Relaxed structures: Ga3Al4P7

The Al and Ga atoms of Ga3Al4P7 were arranged in different patterns on the sites that they share. All patterns used one cell of 14 atoms with 7 of these sites, and the atoms and the lattice relaxed.

Ga3Al4P7 (R3m), R3m order with 43% unlike pairs, relaxed in r2SCAN:
{"group": "R3m", "cell": {"a": 3.867, "c": 66.282}, "sites": [["Al", "3a", 0, 0, 0.0001], ["Al", "3a", 0, 0, 0.4286], ["Al", "3a", 0, 0, 0.5715], ["Al", "3a", 0, 0, 0.8571], ["Ga", "3a", 0, 0, 0.1428], ["Ga", "3a", 0, 0, 0.2857], ["Ga", "3a", 0, 0, 0.7143], ["P", "3a", 0, 0, 0.1071], ["P", "3a", 0, 0, 0.25], ["P", "3a", 0, 0, 0.3929], ["P", "3a", 0, 0, 0.5357], ["P", "3a", 0, 0, 0.6786], ["P", "3a", 0, 0, 0.8214], ["P", "3a", 0, 0, 0.9643]]}

Ga3Al4P7 (R3m), R3m order with 43% unlike pairs, relaxed in PBEsol:
{"group": "R3m", "cell": {"a": 3.86, "c": 66.158}, "sites": [["Al", "3a", 0, 0, 0.1429], ["Al", "3a", 0, 0, 0.4285], ["Al", "3a", 0, 0, 0.5714], ["Al", "3a", 0, 0, 0.9999], ["Ga", "3a", 0, 0, 0.2857], ["Ga", "3a", 0, 0, 0.7142], ["Ga", "3a", 0, 0, 0.8572], ["P", "3a", 0, 0, 0.0357], ["P", "3a", 0, 0, 0.1787], ["P", "3a", 0, 0, 0.3214], ["P", "3a", 0, 0, 0.4643], ["P", "3a", 0, 0, 0.6072], ["P", "3a", 0, 0, 0.7499], ["P", "3a", 0, 0, 0.8929]]}

Ga3Al4P7 (R3m), R3m order with 29% unlike pairs, relaxed in r2SCAN:
{"group": "R3m", "cell": {"a": 3.867, "c": 66.279}, "sites": [["Al", "3a", 0, 0, 0.0001], ["Al", "3a", 0, 0, 0.1427], ["Al", "3a", 0, 0, 0.2857], ["Al", "3a", 0, 0, 0.5712], ["Ga", "3a", 0, 0, 0.4284], ["Ga", "3a", 0, 0, 0.7144], ["Ga", "3a", 0, 0, 0.857], ["P", "3a", 0, 0, 0.0358], ["P", "3a", 0, 0, 0.1784], ["P", "3a", 0, 0, 0.3215], ["P", "3a", 0, 0, 0.4642], ["P", "3a", 0, 0, 0.607], ["P", "3a", 0, 0, 0.75], ["P", "3a", 0, 0, 0.8927]]}

Ga3Al4P7 (R3m), R3m order with 29% unlike pairs, relaxed in PBEsol:
{"group": "R3m", "cell": {"a": 3.86, "c": 66.155}, "sites": [["Al", "3a", 0, 0, 0.0001], ["Al", "3a", 0, 0, 0.1427], ["Al", "3a", 0, 0, 0.2857], ["Al", "3a", 0, 0, 0.5712], ["Ga", "3a", 0, 0, 0.4284], ["Ga", "3a", 0, 0, 0.7144], ["Ga", "3a", 0, 0, 0.857], ["P", "3a", 0, 0, 0.0359], ["P", "3a", 0, 0, 0.1784], ["P", "3a", 0, 0, 0.3215], ["P", "3a", 0, 0, 0.4641], ["P", "3a", 0, 0, 0.607], ["P", "3a", 0, 0, 0.75], ["P", "3a", 0, 0, 0.8927]]}

Ga3Al4P7 (R3m), R3m order with 14% unlike pairs, relaxed in r2SCAN:
{"group": "R3m", "cell": {"a": 3.866, "c": 66.278}, "sites": [["Al", "3a", 0, 0, 0.0001], ["Al", "3a", 0, 0, 0.2857], ["Al", "3a", 0, 0, 0.5713], ["Al", "3a", 0, 0, 0.8568], ["Ga", "3a", 0, 0, 0.1426], ["Ga", "3a", 0, 0, 0.4285], ["Ga", "3a", 0, 0, 0.7144], ["P", "3a", 0, 0, 0.0359], ["P", "3a", 0, 0, 0.1783], ["P", "3a", 0, 0, 0.3215], ["P", "3a", 0, 0, 0.4641], ["P", "3a", 0, 0, 0.6071], ["P", "3a", 0, 0, 0.75], ["P", "3a", 0, 0, 0.8927]]}

Ga3Al4P7 (R3m), R3m order with 14% unlike pairs, relaxed in PBEsol:
{"group": "R3m", "cell": {"a": 3.859, "c": 66.153}, "sites": [["Al", "3a", 0, 0, 0.1432], ["Al", "3a", 0, 0, 0.4287], ["Al", "3a", 0, 0, 0.7142], ["Al", "3a", 0, 0, 0.9998], ["Ga", "3a", 0, 0, 0.2855], ["Ga", "3a", 0, 0, 0.5715], ["Ga", "3a", 0, 0, 0.8575], ["P", "3a", 0, 0, 0.1074], ["P", "3a", 0, 0, 0.25], ["P", "3a", 0, 0, 0.3929], ["P", "3a", 0, 0, 0.5359], ["P", "3a", 0, 0, 0.6784], ["P", "3a", 0, 0, 0.8218], ["P", "3a", 0, 0, 0.9641]]}
